Relaxed structures: CsAlH4

The crystal structure of CsAlH4 was changed from I-4m2 to Cmc21 or Pnma. The composition was held, and the atoms and the lattice relaxed within each structure's symmetry.

CsAlH4 (I-4m2), unstable to distortion according to a learned potential, relaxed in PBE (GPAW) (doubtful):
{"group": "I-4m2", "cell": {"a": 7.24, "c": 4.594}, "sites": [["Al", "2b", 0, 0, 0.5], ["Cs", "2c", 0, 0.5, 0.25], ["H", "8i", 0, 0.1866, 0.7022]]}
